Orthorhombic Mg2HgS2Te from first principles

Mg2HgS2Te was built from Cd2HgS2Te (Imm2; itself made from CdS by substitution) by replacing Cd by Mg.

PBEsol: plane-wave DFT (VASP), gave the structure
HSE06: hybrid DFT (VASP), at the PBEsol geometry
MACE-MPA-0: machine-learned potential, relaxed for itself
r2SCAN: meta-GGA DFT (GPAW), at the PBEsol geometry

Computing times, on virtual CPUs of a shared AMD EPYC server
Method | k-points | One run
PBEsol (VASP) | 9×9×9 | not given
r2SCAN (GPAW) | 9×9×9 | 9.8 min on 8 CPUs
HSE06 (VASP) | 5×5×5 | not given
MACE-MPA-0 | n/a | under 1 s on 1 CPU
One run is the wall time to compute the 6-atom cell from scratch, at fixed geometry with those k-points, plus any analysis of its bands, orbitals and charges, which differs between methods.

Spin-orbit coupling is left out of the properties listed below, though the crystal holds Hg and Te. The formation energy's elemental references include the S8 molecule.

Property | Method and value
Band gap (eV) | PBEsol gives 0.93, HSE06 gives 1.79, r2SCAN gives 1.49
Formation energy (eV/atom) | PBEsol gives −0.864, MACE-MPA-0 gives −0.877
Volume per atom (Å³) | PBEsol gives 26.33, MACE-MPA-0 gives 27.73
Bulk modulus (GPa) | PBEsol gives 49, MACE-MPA-0 gives 42
Harmonic-mean electron mass (m_e) | r2SCAN gives 0.207
Harmonic-mean hole mass (m_e) | r2SCAN gives 0.62

In PBEsol the gap is indirect; the valence edge is mainly Te p.

At 0 K, PBEsol finds no imaginary vibration at the zone centre.

The crystal is orthorhombic (Imm2). Its primitive cell in POSCAR format:
Mg2HgS2Te
1.0
-4.2551 0 0
0 0 -5.885
2.1275 -6.3094 -2.9425
S Mg Te Hg
2 2 1 1
Direct
0.8248 0.9118 0.6497
0.1752 0.5615 0.3503
0.3151 0.7094 0.6302
0.6849 0.3396 0.3698
0.5 0.2647 0
0 0.963 0

Mg has 3 S at 2.45 to 2.47 and 1 Te at 2.79 Å; Hg has 2 S at 2.58 and 2 Te at 2.77 Å.